Relaxed structures: TaMoCN

The Mo and Ta atoms of TaMoCN were arranged in different patterns on the sites that they share. All patterns used one cell of 16 atoms with 8 of these sites, and the atoms and the lattice relaxed.

TaMoCN (P3m1), P3m1 order with 12% unlike pairs, relaxed in r2SCAN (VASP):
{"group": "P3m1", "cell": {"a": 2.932, "c": 11.498}, "sites": [["C", "1b", "1/3", "2/3", 0.8658], ["C", "1c", "2/3", "1/3", 0.3811], ["Mo", "1a", 0, 0, 0.5003], ["Mo", "1a", 0, 0, 0.7481], ["N", "1b", "1/3", "2/3", 0.6299], ["N", "1c", "2/3", "1/3", 0.1243], ["Ta", "1a", 0, 0, 0.2532], ["Ta", "1a", 0, 0, 0.9973]]}

TaMoCN (P3m1), P3m1 order with 12% unlike pairs, relaxed in PBEsol (VASP):
{"group": "P3m1", "cell": {"a": 2.912, "c": 11.446}, "sites": [["C", "1b", "1/3", "2/3", 0.8654], ["C", "1c", "2/3", "1/3", 0.3813], ["Mo", "1a", 0, 0, 0.5009], ["Mo", "1a", 0, 0, 0.7475], ["N", "1b", "1/3", "2/3", 0.6297], ["N", "1c", "2/3", "1/3", 0.125], ["Ta", "1a", 0, 0, 0.2529], ["Ta", "1a", 0, 0, 0.9973]]}

TaMoCN (P3m1), P3m1 order with 19% unlike pairs, relaxed in PBEsol (VASP):
{"group": "P3m1", "cell": {"a": 2.915, "c": 22.891}, "sites": [["C", "1a", 0, 0, 0.3099], ["C", "1a", 0, 0, 0.8104], ["C", "1c", "2/3", "1/3", 0.0681], ["C", "1c", "2/3", "1/3", 0.5601], ["Mo", "1b", "1/3", "2/3", 0.127], ["Mo", "1b", "1/3", "2/3", 0.2503], ["Mo", "1b", "1/3", "2/3", 0.5002], ["Mo", "1b", "1/3", "2/3", 0.7503], ["N", "1a", 0, 0, 0.4368], ["N", "1a", 0, 0, 0.9384], ["N", "1c", "2/3", "1/3", 0.1859], ["N", "1c", "2/3", "1/3", 0.687], ["Ta", "1b", "1/3", "2/3", 0.0021], ["Ta", "1b", "1/3", "2/3", 0.3745], ["Ta", "1b", "1/3", "2/3", 0.6246], ["Ta", "1b", "1/3", "2/3", 0.8744]]}

TaMoCN (P3m1), P3m1 order with 6% unlike pairs, relaxed in r2SCAN (VASP):
{"group": "P3m1", "cell": {"a": 2.939, "c": 22.924}, "sites": [["C", "1a", 0, 0, 0.3075], ["C", "1a", 0, 0, 0.8194], ["C", "1c", "2/3", "1/3", 0.0636], ["C", "1c", "2/3", "1/3", 0.5621], ["Mo", "1b", "1/3", "2/3", 0.002], ["Mo", "1b", "1/3", "2/3", 0.1234], ["Mo", "1b", "1/3", "2/3", 0.2478], ["Mo", "1b", "1/3", "2/3", 0.8782], ["N", "1a", 0, 0, 0.4361], ["N", "1a", 0, 0, 0.938], ["N", "1c", "2/3", "1/3", 0.1825], ["N", "1c", "2/3", "1/3", 0.69], ["Ta", "1b", "1/3", "2/3", 0.3716], ["Ta", "1b", "1/3", "2/3", 0.4995], ["Ta", "1b", "1/3", "2/3", 0.6251], ["Ta", "1b", "1/3", "2/3", 0.7532]]}

TaMoCN (P3m1), P3m1 order with 6% unlike pairs, relaxed in PBEsol (VASP):
{"group": "P3m1", "cell": {"a": 2.918, "c": 22.827}, "sites": [["C", "1a", 0, 0, 0.3071], ["C", "1a", 0, 0, 0.8198], ["C", "1c", "2/3", "1/3", 0.0635], ["C", "1c", "2/3", "1/3", 0.5625], ["Mo", "1b", "1/3", "2/3", 0.0019], ["Mo", "1b", "1/3", "2/3", 0.1235], ["Mo", "1b", "1/3", "2/3", 0.2473], ["Mo", "1b", "1/3", "2/3", 0.8787], ["N", "1a", 0, 0, 0.4353], ["N", "1a", 0, 0, 0.9382], ["N", "1c", "2/3", "1/3", 0.1824], ["N", "1c", "2/3", "1/3", 0.6899], ["Ta", "1b", "1/3", "2/3", 0.3716], ["Ta", "1b", "1/3", "2/3", 0.4994], ["Ta", "1b", "1/3", "2/3", 0.6255], ["Ta", "1b", "1/3", "2/3", 0.7534]]}
